Relaxed structures: WMo3Te8

In WMo3Te8, every W atom was replaced by Sn or Pt. Each began in the structure of WMo3Te8, and the atoms and the lattice relaxed within its symmetry.

SnMo3Te8 (Pmm2), unstable to distortion according to a learned potential, relaxed in rVV10:
{"group": "Pmm2", "cell": {"a": 3.658, "b": 14.418, "c": 6.432}, "sites": [["Mo", "1a", 0, 0, 0.6823], ["Mo", "1c", 0.5, 0, 0.1809], ["Mo", "1d", 0.5, 0.5, 0.8517], ["Sn", "1b", 0, 0.5, 0.2562], ["Te", "2g", 0, 0.1241, 0.3502], ["Te", "2g", 0, 0.378, 0.6788], ["Te", "2h", 0.5, 0.1245, 0.8484], ["Te", "2h", 0.5, 0.3459, 0.137]]}
